Relaxed structures: Cd3HgS4

Biaxial strain was applied to Cd3HgS4 in the (010) plane. Positive strain is tensile. Indices refer to the conventional cell of the ordered crystal (Amm2). On the tetragonal axes of the simpler crystal in which Hg and Cd aren't told apart, (010) is of the type {110}. The atoms and the rest of the lattice relaxed, so that the only stress is the imposed one.

Cd3HgS4 (Amm2), relaxed in HSE06 (VASP):
{"group": "Amm2", "cell": {"a": 4.197, "b": 10.115, "c": 10.173}, "sites": [["Cd", "2a", 0, 0, 0.8203], ["Cd", "4e", 0.5, 0.1796, 0.501], ["Hg", "2a", 0, 0, 0.1812], ["S", "2b", 0.5, 0, 0.3183], ["S", "2b", 0.5, 0, 0.6821], ["S", "4d", 0, 0.1826, 0.9981]]}

Cd3HgS4 (Amm2), relaxed in r2SCAN (VASP):
{"group": "Amm2", "cell": {"a": 4.212, "b": 10.077, "c": 10.147}, "sites": [["Cd", "2a", 0, 0, 0.8202], ["Cd", "4e", 0.5, 0.1796, 0.5013], ["Hg", "2a", 0, 0, 0.1814], ["S", "2b", 0.5, 0, 0.3178], ["S", "2b", 0.5, 0, 0.6833], ["S", "4d", 0, 0.184, 0.9973]]}

Cd3HgS4 (Amm2), relaxed in AM05 (Quantum ESPRESSO):
{"group": "Amm2", "cell": {"a": 4.163, "b": 10.07, "c": 10.14}, "sites": [["Cd", "2a", 0, 0, 0.8197], ["Cd", "4e", 0.5, 0.18, 0.501], ["Hg", "2a", 0, 0, 0.1817], ["S", "2b", 0.5, 0, 0.32], ["S", "2b", 0.5, 0, 0.6809], ["S", "4d", 0, 0.1814, 0.9978]]}

Cd3HgS4 (Amm2), relaxed in LDA (SIESTA):
{"group": "Amm2", "cell": {"a": 4.168, "b": 9.754, "c": 9.789}, "sites": [["Cd", "2a", 0, 0, 0.8181], ["Cd", "4e", 0.5, 0.1815, 0.5006], ["Hg", "2a", 0, 0, 0.184], ["S", "2b", 0.5, 0, 0.3165], ["S", "2b", 0.5, 0, 0.6842], ["S", "4d", 0, 0.1849, 0.998]]}

Cd3HgS4 (Amm2), -1.5% biaxial strain in the (010) plane, relaxed in HSE06 (VASP):
{"group": "Amm2", "cell": {"a": 4.133, "b": 10.303, "c": 10.021}, "sites": [["Cd", "2a", 0, 0, 0.8216], ["Cd", "4e", 0.5, 0.1796, 0.501], ["Hg", "2a", 0, 0, 0.1797], ["S", "2b", 0.5, 0, 0.3204], ["S", "2b", 0.5, 0, 0.6802], ["S", "4d", 0, 0.1818, 0.998]]}

Cd3HgS4 (Amm2), -1.5% biaxial strain in the (010) plane, relaxed in PBEsol (VASP):
{"group": "Amm2", "cell": {"a": 4.098, "b": 10.208, "c": 9.94}, "sites": [["Cd", "2a", 0, 0, 0.821], ["Cd", "4e", 0.5, 0.1801, 0.5011], ["Hg", "2a", 0, 0, 0.1801], ["S", "2b", 0.5, 0, 0.3218], ["S", "2b", 0.5, 0, 0.6796], ["S", "4d", 0, 0.1814, 0.9976]]}

Cd3HgS4 (Amm2), -1.5% biaxial strain in the (010) plane, relaxed in r2SCAN (VASP):
{"group": "Amm2", "cell": {"a": 4.149, "b": 10.272, "c": 9.996}, "sites": [["Cd", "2a", 0, 0, 0.8217], ["Cd", "4e", 0.5, 0.1795, 0.5014], ["Hg", "2a", 0, 0, 0.1798], ["S", "2b", 0.5, 0, 0.3199], ["S", "2b", 0.5, 0, 0.6814], ["S", "4d", 0, 0.1832, 0.9972]]}

Cd3HgS4 (Amm2), -1.5% biaxial strain in the (010) plane, relaxed in LDA (SIESTA):
{"group": "Amm2", "cell": {"a": 4.105, "b": 9.975, "c": 9.643}, "sites": [["Cd", "2a", 0, 0, 0.8197], ["Cd", "4e", 0.5, 0.1817, 0.5007], ["Hg", "2a", 0, 0, 0.1821], ["S", "2b", 0.5, 0, 0.3192], ["S", "2b", 0.5, 0, 0.6818], ["S", "4d", 0, 0.184, 0.9979]]}

Cd3HgS4 (Amm2), -0.75% biaxial strain in the (010) plane, relaxed in HSE06 (VASP):
{"group": "Amm2", "cell": {"a": 4.165, "b": 10.206, "c": 10.097}, "sites": [["Cd", "2a", 0, 0, 0.8209], ["Cd", "4e", 0.5, 0.1796, 0.501], ["Hg", "2a", 0, 0, 0.1805], ["S", "2b", 0.5, 0, 0.3193], ["S", "2b", 0.5, 0, 0.6811], ["S", "4d", 0, 0.1822, 0.9981]]}

Cd3HgS4 (Amm2), -0.75% biaxial strain in the (010) plane, relaxed in PBEsol (VASP):
{"group": "Amm2", "cell": {"a": 4.13, "b": 10.112, "c": 10.016}, "sites": [["Cd", "2a", 0, 0, 0.8202], ["Cd", "4e", 0.5, 0.1801, 0.5011], ["Hg", "2a", 0, 0, 0.181], ["S", "2b", 0.5, 0, 0.3207], ["S", "2b", 0.5, 0, 0.6806], ["S", "4d", 0, 0.1817, 0.9977]]}

Cd3HgS4 (Amm2), -0.75% biaxial strain in the (010) plane, relaxed in r2SCAN (VASP):
{"group": "Amm2", "cell": {"a": 4.18, "b": 10.174, "c": 10.072}, "sites": [["Cd", "2a", 0, 0, 0.8209], ["Cd", "4e", 0.5, 0.1796, 0.5013], ["Hg", "2a", 0, 0, 0.1807], ["S", "2b", 0.5, 0, 0.3189], ["S", "2b", 0.5, 0, 0.6823], ["S", "4d", 0, 0.1835, 0.9973]]}

Cd3HgS4 (Amm2), -0.75% biaxial strain in the (010) plane, relaxed in LDA (SIESTA):
{"group": "Amm2", "cell": {"a": 4.136, "b": 9.866, "c": 9.717}, "sites": [["Cd", "2a", 0, 0, 0.8188], ["Cd", "4e", 0.5, 0.1817, 0.5006], ["Hg", "2a", 0, 0, 0.1831], ["S", "2b", 0.5, 0, 0.3179], ["S", "2b", 0.5, 0, 0.6829], ["S", "4d", 0, 0.1844, 0.998]]}

Cd3HgS4 (Amm2), +0.75% biaxial strain in the (010) plane, relaxed in HSE06 (VASP):
{"group": "Amm2", "cell": {"a": 4.228, "b": 10.024, "c": 10.25}, "sites": [["Cd", "2a", 0, 0, 0.8198], ["Cd", "4e", 0.5, 0.1795, 0.501], ["Hg", "2a", 0, 0, 0.1817], ["S", "2b", 0.5, 0, 0.3172], ["S", "2b", 0.5, 0, 0.6831], ["S", "4d", 0, 0.1831, 0.9982]]}

Cd3HgS4 (Amm2), +0.75% biaxial strain in the (010) plane, relaxed in PBEsol (VASP):
{"group": "Amm2", "cell": {"a": 4.192, "b": 9.92, "c": 10.167}, "sites": [["Cd", "2a", 0, 0, 0.819], ["Cd", "4e", 0.5, 0.1799, 0.5011], ["Hg", "2a", 0, 0, 0.1822], ["S", "2b", 0.5, 0, 0.3183], ["S", "2b", 0.5, 0, 0.6828], ["S", "4d", 0, 0.1826, 0.9977]]}

Cd3HgS4 (Amm2), +0.75% biaxial strain in the (010) plane, relaxed in r2SCAN (VASP):
{"group": "Amm2", "cell": {"a": 4.244, "b": 9.98, "c": 10.224}, "sites": [["Cd", "2a", 0, 0, 0.8196], ["Cd", "4e", 0.5, 0.1795, 0.5013], ["Hg", "2a", 0, 0, 0.1821], ["S", "2b", 0.5, 0, 0.3167], ["S", "2b", 0.5, 0, 0.6843], ["S", "4d", 0, 0.1845, 0.9973]]}

Cd3HgS4 (Amm2), +0.75% biaxial strain in the (010) plane, relaxed in LDA (SIESTA):
{"group": "Amm2", "cell": {"a": 4.199, "b": 9.643, "c": 9.863}, "sites": [["Cd", "2a", 0, 0, 0.8176], ["Cd", "4e", 0.5, 0.1812, 0.5005], ["Hg", "2a", 0, 0, 0.1847], ["S", "2b", 0.5, 0, 0.315], ["S", "2b", 0.5, 0, 0.6855], ["S", "4d", 0, 0.1856, 0.9981]]}

Cd3HgS4 (Amm2), +1.5% biaxial strain in the (010) plane, relaxed in HSE06 (VASP):
{"group": "Amm2", "cell": {"a": 4.259, "b": 9.934, "c": 10.326}, "sites": [["Cd", "2a", 0, 0, 0.8193], ["Cd", "4e", 0.5, 0.1794, 0.5009], ["Hg", "2a", 0, 0, 0.1822], ["S", "2b", 0.5, 0, 0.3162], ["S", "2b", 0.5, 0, 0.684], ["S", "4d", 0, 0.1836, 0.9982]]}

Cd3HgS4 (Amm2), +1.5% biaxial strain in the (010) plane, relaxed in PBEsol (VASP):
{"group": "Amm2", "cell": {"a": 4.223, "b": 9.824, "c": 10.243}, "sites": [["Cd", "2a", 0, 0, 0.8186], ["Cd", "4e", 0.5, 0.1797, 0.5011], ["Hg", "2a", 0, 0, 0.1827], ["S", "2b", 0.5, 0, 0.3171], ["S", "2b", 0.5, 0, 0.6839], ["S", "4d", 0, 0.1833, 0.9978]]}

Cd3HgS4 (Amm2), +1.5% biaxial strain in the (010) plane, relaxed in r2SCAN (VASP):
{"group": "Amm2", "cell": {"a": 4.275, "b": 9.883, "c": 10.3}, "sites": [["Cd", "2a", 0, 0, 0.8192], ["Cd", "4e", 0.5, 0.1794, 0.5013], ["Hg", "2a", 0, 0, 0.1826], ["S", "2b", 0.5, 0, 0.3156], ["S", "2b", 0.5, 0, 0.6854], ["S", "4d", 0, 0.1852, 0.9974]]}

Cd3HgS4 (Amm2), +1.5% biaxial strain in the (010) plane, relaxed in AM05 (Quantum ESPRESSO):
{"group": "Amm2", "cell": {"a": 4.226, "b": 9.89, "c": 10.292}, "sites": [["Cd", "2a", 0, 0, 0.8189], ["Cd", "4e", 0.5, 0.1797, 0.501], ["Hg", "2a", 0, 0, 0.1826], ["S", "2b", 0.5, 0, 0.3177], ["S", "2b", 0.5, 0, 0.683], ["S", "4d", 0, 0.1825, 0.9979]]}

Cd3HgS4 (Amm2), +1.5% biaxial strain in the (010) plane, relaxed in LDA (SIESTA):
{"group": "Amm2", "cell": {"a": 4.23, "b": 9.53, "c": 9.937}, "sites": [["Cd", "2a", 0, 0, 0.8171], ["Cd", "4e", 0.5, 0.1808, 0.5004], ["Hg", "2a", 0, 0, 0.1853], ["S", "2b", 0.5, 0, 0.3135], ["S", "2b", 0.5, 0, 0.687], ["S", "4d", 0, 0.1865, 0.9981]]}

Cd3HgS4 (Amm2), +1.5% biaxial strain in the (010) plane, other dimensions held, relaxed in HSE06 (VASP):
{"group": "Amm2", "cell": {"a": 4.259, "b": 10.116, "c": 10.326}, "sites": [["Cd", "2a", 0, 0, 0.82], ["Cd", "4e", 0.5, 0.1795, 0.5009], ["Hg", "2a", 0, 0, 0.1816], ["S", "2b", 0.5, 0, 0.3175], ["S", "2b", 0.5, 0, 0.6827], ["S", "4d", 0, 0.1828, 0.9982]]}

Cd3HgS4 (Amm2), +1.5% biaxial strain in the (010) plane, other dimensions held, relaxed in PBEsol (VASP):
{"group": "Amm2", "cell": {"a": 4.223, "b": 10.016, "c": 10.243}, "sites": [["Cd", "2a", 0, 0, 0.8194], ["Cd", "4e", 0.5, 0.1798, 0.501], ["Hg", "2a", 0, 0, 0.182], ["S", "2b", 0.5, 0, 0.3187], ["S", "2b", 0.5, 0, 0.6823], ["S", "4d", 0, 0.1824, 0.9978]]}

Cd3HgS4 (Amm2), +1.5% biaxial strain in the (010) plane, other dimensions held, relaxed in r2SCAN (VASP):
{"group": "Amm2", "cell": {"a": 4.275, "b": 10.079, "c": 10.3}, "sites": [["Cd", "2a", 0, 0, 0.8199], ["Cd", "4e", 0.5, 0.1795, 0.5012], ["Hg", "2a", 0, 0, 0.1819], ["S", "2b", 0.5, 0, 0.3171], ["S", "2b", 0.5, 0, 0.6838], ["S", "4d", 0, 0.1842, 0.9974]]}

Cd3HgS4 (Amm2), +1.5% biaxial strain in the (010) plane, other dimensions held, relaxed in LDA (SIESTA):
{"group": "Amm2", "cell": {"a": 4.23, "b": 9.755, "c": 9.937}, "sites": [["Cd", "2a", 0, 0, 0.818], ["Cd", "4e", 0.5, 0.1811, 0.5003], ["Hg", "2a", 0, 0, 0.1844], ["S", "2b", 0.5, 0, 0.3155], ["S", "2b", 0.5, 0, 0.6848], ["S", "4d", 0, 0.1851, 0.9983]]}
